YCo3Ir2 (P6/mmm)

This crystal was derived from YCo5 (P6/mmm) by replacing 40% of the Co by Ir in an ordered pattern.

PBEsol: plane-wave DFT (VASP), gave the structure
MACE-MPA-0: machine-learned potential, relaxed for itself
LDA: plane-wave DFT (GPAW), at the PBEsol geometry

Computing times, on virtual CPUs of a shared Intel Xeon server
Method | k-points | One run
PBEsol (VASP) | 9×9×9 | not given
LDA (GPAW) | 9×9×9 | 2.1 min on 6 CPUs
MACE-MPA-0 | n/a | under 1 s on 1 CPU
One run is the wall time to compute the 6-atom cell from scratch, at fixed geometry with those k-points, plus any analysis of its bands, orbitals and charges, which differs between methods.

A machine-learned potential finds that this structure, once disturbed, distorts and gains at least 23 meV per atom. The density of states is a broadened average over interpolated bands, and can be 20% or more from the value at the Fermi level itself. Bulk YCo3Ir2 was computed with parallel spins. At its relaxed geometry under PBEsol, one antiparallel start ends about 30 meV per magnetic atom higher, and no other order was tried.

Property | PBEsol | MACE-MPA-0 | LDA
Formation energy (eV/atom) | −0.131 | −0.198 | n/a
Spin moment per atom (μB) | 0.83 | n/a | 0.72
Volume per atom (Å³) | 14.72 | 15.46 | n/a
Bulk modulus (GPa) | n/a | 161 | n/a
Density of states within 0.4 eV of E_F (states/eV per atom) | 1.56 | n/a | 1.66

It has no band gap in PBEsol, and the states at the Fermi level are mainly Co d and Ir d.

At 0 K, MACE-MPA-0 finds no imaginary vibration in a supercell of 48 atoms.

The crystal is hexagonal (P6/mmm). Its primitive cell in POSCAR format:
YCo3Ir2
1.0
4.9877 0 0
-2.4938 4.3194 0
0 0 4.0996
Ir Co Y
2 3 1
Direct
0.3333 0.6667 0
0.6667 0.3333 0
0.5 0 0.5
0 0.5 0.5
0.5 0.5 0.5
0 0 0